Monoclinic WNiRh from first principles

WNiRh was built from WRh2 (Cmcm) by making a 2 + 2 superlattice of Rh and Ni (001) planes ({0001} on the underlying hexagonal axes).

The geometry is from r2SCAN (VASP, 450 eV cutoff) under symmetry constraints. Values from PBEsol (VASP) and the machine-learned potential SevenNet-0 follow a separate relaxation.

Computing times, on virtual CPUs of a shared Intel Xeon server
Method | k-points | One run
r2SCAN (VASP) | 12×12×4 | not given
r2SCAN (GPAW) | 12×12×4 | 52 min on 8 CPUs
PBEsol (VASP) | 12×12×4 | not given
SevenNet-0 | n/a | under 1 s on 1 CPU
PBEsol+DMFT (w2dynamics) | 14×14×4 | not given
One run is the wall time to compute the 12-atom cell from scratch, at fixed geometry with those k-points, plus any analysis of its bands, orbitals and charges, which differs between methods. DMFT's k-points and times are for primitive cells, which can have fewer atoms, and one run covers its bands and all the iterations of its loop.

The properties listed below are for a state with no moment on Ni. The density of states is a broadened average over interpolated bands, and can be 20% or more from the value at the Fermi level itself. The k-mesh alone can make changes of about 3% in the density of states, so its trend here is hardly resolved.

data_WNiRh
_symmetry_space_group_name_H-M 'C2/m'
_symmetry_Int_Tables_number 12
_cell_length_a 13.924
_cell_length_b 2.696
_cell_length_c 8.535
_cell_angle_alpha 90
_cell_angle_beta 90.02
_cell_angle_gamma 90
loop_
_atom_site_label
_atom_site_fract_x
_atom_site_fract_y
_atom_site_fract_z
Ni1 0.5552 0 0.3786
Rh1 0.4473 0 0.1316
Ni2 0.2212 0 0.3814
Rh2 0.7756 0 0.1331
W1 0.1129 0 0.6172
W2 0.1122 0 0.1273

Method | Formation energy (eV/atom) | Volume per atom (Å³) | Bulk modulus (GPa) | Density of states within 0.4 eV of E_F (states/eV per atom)
r2SCAN | −0.103 | 13.35 | n/a | 0.67
PBEsol | −0.154 | 13.16 | n/a | 0.69
SevenNet-0 | −0.196 | 13.76 | 278 | n/a

It has no band gap in r2SCAN, and the states at the Fermi level are mainly Ni d, Rh d and W d. Dynamical mean-field theory (PBEsol+DMFT in w2dynamics; U = 8.5 eV and J = 0.93 eV on Ni d; U = 4.5 eV and J = 0.67 eV on Rh d) describes the paramagnet at 600 K. Such results depend on U and J. The paramagnet is a Fermi liquid. It has a mass enhancement of 1.2 and no large unscreened d moment.

At 0 K, SevenNet-0 finds no imaginary vibration in a supercell of 48 atoms.